Crystal record: Bi2SbS3 (P3m1)

Bi2SbS3 was built from Bi2SbTe3 (P3m1; itself made from BiTe by substitution) by replacing Te by S.

The geometry is from PBE+D3(BJ) (GPAW, 550 eV cutoff) under symmetry constraints.

Computing times, on virtual CPUs of a shared server
Method | k-points | One run
PBE+D3(BJ) (GPAW) | 9×9×2 | 2.9 min on 8 CPUs
HSE06 (VASP) | 5×5×1 | not given
One run is the wall time to compute the 12-atom cell from scratch, at fixed geometry with those k-points, plus any analysis of its bands, orbitals and charges, which differs between methods.

The density of states is a broadened average over interpolated bands, and can be 20% or more from the value at the Fermi level itself. The formation energy's elemental references include the S8 molecule.

The crystal is trigonal (P3m1). Its primitive cell in POSCAR format:
Bi2SbS3
1.0
-2.0203 -3.4993 0
4.0406 0 0
0 0 21.949
Sb S Bi
2 6 4
Direct
0.6667 0.3333 0.7225
0 0 0.8763
0.6667 0.3333 0.9367
0.3333 0.6667 0.0515
0 0 0.3486
0 0 0.6583
0.3333 0.6667 0.7972
0.6667 0.3333 0.2005
0.3333 0.6667 0.2812
0 0 0.1158
0.3333 0.6667 0.5494
0.6667 0.3333 0.462

Formation energy (eV/atom): PBE+D3(BJ) gives −0.331
Volume per atom (Å³): PBE+D3(BJ) gives 25.86
Density of states within 0.4 eV of E_F (states/eV per atom): PBE+D3(BJ) gives 0.15

It has no band gap in PBE+D3(BJ), and the states at the Fermi level are mainly Bi p and Sb p.